Crystal record: Pb3Zn2STe4 (Cm)

This crystal was derived from Cd3Zn2STe4 (Cm; itself made from CdTe by substitution) by replacing Cd by Pb.

r2SCAN: meta-GGA DFT (our DFT code), gave the structure
G0W0@r2SCAN: many-body GW (VASP), at the r2SCAN geometry
PBEsol: plane-wave DFT (our DFT code), relaxed for itself

Computing times, on virtual CPUs of a shared AMD EPYC server
Method | k-points | One run
r2SCAN (our DFT code) | 6×6×6 | 2.3 min on 2 CPUs
PBEsol (our DFT code) | 6×6×6 | 2.9 min on 1 CPU
r2SCAN+SOC (our DFT code) | 6×6×6 | 4.2 min on 8 CPUs
B1WC (VASP) | 3×3×3 | not given
HSE06 (our DFT code) | 4×4×4 | 76 s on 4 CPUs
G0W0@r2SCAN (VASP) | 2×2×2 | not given
evGW0@r2SCAN (VASP) | 2×2×2 | not given
One run is the wall time to compute the 10-atom cell from scratch, at fixed geometry with those k-points, plus any analysis of its bands, orbitals and charges, which differs between methods. Semilocal runs correct the energies, forces and stresses of HSE06 (our DFT code) for a coarse k-mesh, and a single run's time leaves them out.

The cell's proportions changed by 32% as it relaxed. A machine-learned potential finds that this structure, once disturbed, distorts and gains at least 34 meV per atom. The G0W0@r2SCAN k-mesh misses a band edge, which was reached by a step of 0.29 eV along the r2SCAN bands. Spin-orbit coupling is left out of the properties listed below, though the crystal holds Pb and Te. The formation energy's elemental references include the S8 molecule.

The crystal is monoclinic (Cm). Its primitive cell in fractional coordinates:
a, b, c = 4.385, 7.455, 11.561 Å; α, β, γ = 84.46°, 100.93°, 107.1°
S 0.8228 0.2356 0.4099
Zn 0.9954 0.9811 0.0098
Zn 0.7993 0.3794 0.2191
Pb 0.613 0.8413 0.3847
Pb 0.1811 0.5313 0.831
Pb 0.3741 0.1853 0.5629
Te 0.4123 0.9457 0.8789
Te 0.9859 0.76 0.2117
Te 0.6085 0.5764 0.6405
Te 0.2077 0.3139 0.1015

Property | r2SCAN | G0W0@r2SCAN | PBEsol
Band gap (eV) | 1.05 | 1.16 | 0.59
Formation energy (eV/atom) | −0.422 | n/a | −0.257
Volume per atom (Å³) | 35.44 | n/a | 33.71
Harmonic-mean hole mass (m_e) | 0.68 | n/a | n/a

In r2SCAN the gap is indirect; the valence edge is mainly Te p. The self-consistent evGW0@r2SCAN in the program VASP gives a band gap of 1.18 eV.

At 0 K, r2SCAN finds no imaginary vibration at the zone centre, though PBEsol finds a vibration that is very soft or unstable.